Relaxed structures: TiNiSi2

In TiNiSi2, every Ti atom was replaced by Zr or Hf. Each began in the structure of TiNiSi2, and the atoms and the lattice relaxed within its symmetry.

TiNiSi2 (P4/mmm), relaxed in r2SCAN (VASP):
{"group": "P4/mmm", "cell": {"a": 3.771, "c": 3.528}, "sites": [["Ni", "1b", 0, 0, 0.5], ["Si", "2f", 0, 0.5, 0], ["Ti", "1d", 0.5, 0.5, 0.5]]}

TiNiSi2 (P4/mmm), relaxed in revPBE (SIESTA):
{"group": "P4/mmm", "cell": {"a": 3.83, "c": 3.565}, "sites": [["Ni", "1b", 0, 0, 0.5], ["Si", "2f", 0, 0.5, 0], ["Ti", "1d", 0.5, 0.5, 0.5]]}

ZrNiSi2 (P4/mmm), unstable to distortion according to a learned potential, relaxed in PBE (VASP):
{"group": "P4/mmm", "cell": {"a": 3.947, "c": 3.753}, "sites": [["Ni", "1b", 0, 0, 0.5], ["Si", "2f", 0, 0.5, 0], ["Zr", "1d", 0.5, 0.5, 0.5]]}

ZrNiSi2 (P4/mmm), unstable to distortion according to a learned potential, relaxed in revPBE (SIESTA):
{"group": "P4/mmm", "cell": {"a": 3.964, "c": 3.769}, "sites": [["Ni", "1b", 0, 0, 0.5], ["Si", "2f", 0, 0.5, 0], ["Zr", "1d", 0.5, 0.5, 0.5]]}

HfNiSi2 (P4/mmm), unstable to distortion according to a learned potential, relaxed in PBE (VASP):
{"group": "P4/mmm", "cell": {"a": 3.919, "c": 3.737}, "sites": [["Hf", "1d", 0.5, 0.5, 0.5], ["Ni", "1b", 0, 0, 0.5], ["Si", "2f", 0, 0.5, 0]]}

HfNiSi2 (P4/mmm), unstable to distortion according to a learned potential, relaxed in r2SCAN (VASP):
{"group": "P4/mmm", "cell": {"a": 3.88, "c": 3.72}, "sites": [["Hf", "1d", 0.5, 0.5, 0.5], ["Ni", "1b", 0, 0, 0.5], ["Si", "2f", 0, 0.5, 0]]}

HfNiSi2 (P4/mmm), unstable to distortion according to a learned potential, relaxed in revPBE (SIESTA):
{"group": "P4/mmm", "cell": {"a": 3.942, "c": 3.752}, "sites": [["Hf", "1d", 0.5, 0.5, 0.5], ["Ni", "1b", 0, 0, 0.5], ["Si", "2f", 0, 0.5, 0]]}

ZrNiSi2 (P4/mmm), held on the lattice of TiNiSi2, spin-polarized, relaxed in PBE (VASP):
{"group": "P4/mmm", "cell": {"a": 3.812, "c": 3.537}, "sites": [["Ni", "1b", 0, 0, 0.5], ["Si", "2f", 0, 0.5, 0], ["Zr", "1d", 0.5, 0.5, 0.5]]}

ZrNiSi2 (P4/mmm), held on the lattice of TiNiSi2, spin-polarized, relaxed in revPBE (SIESTA):
{"group": "P4/mmm", "cell": {"a": 3.83, "c": 3.565}, "sites": [["Ni", "1b", 0, 0, 0.5], ["Si", "2f", 0, 0.5, 0], ["Zr", "1d", 0.5, 0.5, 0.5]]}
